Relaxed structures: Ti2GaN

In Ti2GaN, one Ga atom in 8 was replaced by Cd or In. All runs used one cell of 32 atoms, in which the atoms and the lattice relaxed.

Ti2GaN (P63/mmc), relaxed in GAM (VASP):
{"group": "P6_3/mmc", "cell": {"a": 2.985, "c": 13.556}, "sites": [["Ga", "2d", "1/3", "2/3", 0.75], ["N", "2a", 0, 0, 0], ["Ti", "4f", "1/3", "2/3", 0.0868]]}

Ti2GaN (P63/mmc), relaxed in r2SCAN+SOC (our DFT code):
{"group": "P6_3/mmc", "cell": {"a": 2.997, "c": 13.261}, "sites": [["Ga", "2c", "1/3", "2/3", 0.25], ["N", "2a", 0, 0, 0], ["Ti", "4f", "1/3", "2/3", 0.5869]]}

Cd substituting for Ga in Ti2GaN (P63/mmc), 1 in 8, relaxed in r2SCAN (our DFT code):
{"group": "P-6m2", "cell": {"a": 6.012, "c": 13.355}, "sites": [["Cd", "1a", 0, 0, 0], ["Ga", "1f", "2/3", "1/3", 0.5], ["Ga", "3j", 0.003, 0.5015, 0], ["Ga", "3k", 0.166, 0.332, 0.5], ["N", "2h", "1/3", "2/3", 0.2522], ["N", "6n", 0.3346, 0.1673, 0.2519], ["Ti", "2g", 0, 0, 0.3378], ["Ti", "2i", "2/3", "1/3", 0.1645], ["Ti", "6n", 0.1676, 0.3352, 0.1678], ["Ti", "6n", 0.5004, 0.0007, 0.3386]]}

Cd substituting for Ga in Ti2GaN (P63/mmc), 1 in 8, relaxed in PBEsol (our DFT code):
{"group": "P-6m2", "cell": {"a": 5.975, "c": 13.273}, "sites": [["Cd", "1a", 0, 0, 0], ["Ga", "1f", "2/3", "1/3", 0.5], ["Ga", "3j", 0.0017, 0.5009, 0], ["Ga", "3k", 0.166, 0.3319, 0.5], ["N", "2h", "1/3", "2/3", 0.2524], ["N", "6n", 0.3345, 0.1673, 0.2518], ["Ti", "2g", 0, 0, 0.3372], ["Ti", "2i", "2/3", "1/3", 0.1651], ["Ti", "6n", 0.1677, 0.3354, 0.1679], ["Ti", "6n", 0.5004, 0.0007, 0.3381]]}

Cd substituting for Ga in Ti2GaN (P63/mmc), 1 in 8, relaxed in GAM (VASP):
{"group": "P-6m2", "cell": {"a": 5.997, "c": 13.648}, "sites": [["Cd", "1a", 0, 0, 0], ["Ga", "1f", "2/3", "1/3", 0.5], ["Ga", "3j", 0.0025, 0.5012, 0], ["Ga", "3k", 0.1663, 0.3326, 0.5], ["N", "2h", "1/3", "2/3", 0.2523], ["N", "6n", 0.3346, 0.1673, 0.2519], ["Ti", "2g", 0, 0, 0.3378], ["Ti", "2i", "2/3", "1/3", 0.1648], ["Ti", "6n", 0.1679, 0.3359, 0.1682], ["Ti", "6n", 0.5004, 0.0007, 0.3386]]}

Cd substituting for Ga in Ti2GaN (P63/mmc), 1 in 8, relaxed in r2SCAN+SOC (our DFT code):
{"group": "P-6m2", "cell": {"a": 6.011, "c": 13.356}, "sites": [["Cd", "1a", 0, 0, 0], ["Ga", "1f", "2/3", "1/3", 0.5], ["Ga", "3j", 0.003, 0.5015, 0], ["Ga", "3k", 0.166, 0.332, 0.5], ["N", "2h", "1/3", "2/3", 0.2522], ["N", "6n", 0.3346, 0.1673, 0.2519], ["Ti", "2g", 0, 0, 0.3378], ["Ti", "2i", "2/3", "1/3", 0.1646], ["Ti", "6n", 0.1676, 0.3351, 0.1677], ["Ti", "6n", 0.5004, 0.0007, 0.3386]]}

Cd substituting for Ga in Ti2GaN (P63/mmc), 1 in 8, relaxed in HSE06 (our DFT code):
{"group": "P-6m2", "cell": {"a": 5.977, "c": 13.365}, "sites": [["Cd", "1a", 0, 0, 0], ["Ga", "1f", "2/3", "1/3", 0.5], ["Ga", "3j", 0.0025, 0.5013, 0], ["Ga", "3k", 0.1659, 0.3319, 0.5], ["N", "2h", "1/3", "2/3", 0.252], ["N", "6n", 0.3346, 0.1673, 0.2518], ["Ti", "2g", 0, 0, 0.3372], ["Ti", "2i", "2/3", "1/3", 0.1652], ["Ti", "6n", 0.1675, 0.335, 0.1682], ["Ti", "6n", 0.5003, 0.0006, 0.338]]}

In substituting for Ga in Ti2GaN (P63/mmc), 1 in 8, relaxed in r2SCAN (our DFT code):
{"group": "P-6m2", "cell": {"a": 6.011, "c": 13.373}, "sites": [["Ga", "1f", "2/3", "1/3", 0.5], ["Ga", "3j", 0.0042, 0.5021, 0], ["Ga", "3k", 0.1662, 0.3324, 0.5], ["In", "1a", 0, 0, 0], ["N", "2h", "1/3", "2/3", 0.2533], ["N", "6n", 0.3342, 0.1671, 0.2522], ["Ti", "2g", 0, 0, 0.3381], ["Ti", "2i", "2/3", "1/3", 0.1644], ["Ti", "6n", 0.1681, 0.3362, 0.1676], ["Ti", "6n", 0.5004, 0.0009, 0.3386]]}

In substituting for Ga in Ti2GaN (P63/mmc), 1 in 8, relaxed in PBEsol (our DFT code):
{"group": "P-6m2", "cell": {"a": 5.973, "c": 13.293}, "sites": [["Ga", "1f", "2/3", "1/3", 0.5], ["Ga", "3j", 0.0033, 0.5016, 0], ["Ga", "3k", 0.1662, 0.3325, 0.5], ["In", "1a", 0, 0, 0], ["N", "2h", "1/3", "2/3", 0.2533], ["N", "6n", 0.3341, 0.1671, 0.2521], ["Ti", "2g", 0, 0, 0.3376], ["Ti", "2i", "2/3", "1/3", 0.165], ["Ti", "6n", 0.1681, 0.3362, 0.1678], ["Ti", "6n", 0.5004, 0.0009, 0.3381]]}

In substituting for Ga in Ti2GaN (P63/mmc), 1 in 8, relaxed in GAM (VASP):
{"group": "P-6m2", "cell": {"a": 5.992, "c": 13.659}, "sites": [["Ga", "1f", "2/3", "1/3", 0.5], ["Ga", "3j", 0.0033, 0.5016, 0], ["Ga", "3k", 0.1665, 0.333, 0.5], ["In", "1a", 0, 0, 0], ["N", "2h", "1/3", "2/3", 0.253], ["N", "6n", 0.3342, 0.1671, 0.252], ["Ti", "2g", 0, 0, 0.3381], ["Ti", "2i", "2/3", "1/3", 0.1641], ["Ti", "6n", 0.1681, 0.3362, 0.1674], ["Ti", "6n", 0.5004, 0.0008, 0.3383]]}

In substituting for Ga in Ti2GaN (P63/mmc), 1 in 8, relaxed in r2SCAN+SOC (our DFT code):
{"group": "P-6m2", "cell": {"a": 6.01, "c": 13.373}, "sites": [["Ga", "1f", "2/3", "1/3", 0.5], ["Ga", "3j", 0.0043, 0.5021, 0], ["Ga", "3k", 0.1662, 0.3324, 0.5], ["In", "1a", 0, 0, 0], ["N", "2h", "1/3", "2/3", 0.2532], ["N", "6n", 0.3342, 0.1671, 0.2522], ["Ti", "2g", 0, 0, 0.3382], ["Ti", "2i", "2/3", "1/3", 0.1644], ["Ti", "6n", 0.1681, 0.3361, 0.1675], ["Ti", "6n", 0.5004, 0.0008, 0.3386]]}

In substituting for Ga in Ti2GaN (P63/mmc), 1 in 8, relaxed in HSE06 (our DFT code):
{"group": "P-6m2", "cell": {"a": 5.972, "c": 13.396}, "sites": [["Ga", "1f", "2/3", "1/3", 0.5], ["Ga", "3j", 0.0032, 0.5016, 0], ["Ga", "3k", 0.1662, 0.3325, 0.5], ["In", "1a", 0, 0, 0], ["N", "2h", "1/3", "2/3", 0.2531], ["N", "6n", 0.3342, 0.1671, 0.2522], ["Ti", "2g", 0, 0, 0.3375], ["Ti", "2i", "2/3", "1/3", 0.165], ["Ti", "6n", 0.168, 0.3361, 0.1678], ["Ti", "6n", 0.5004, 0.0008, 0.3379]]}
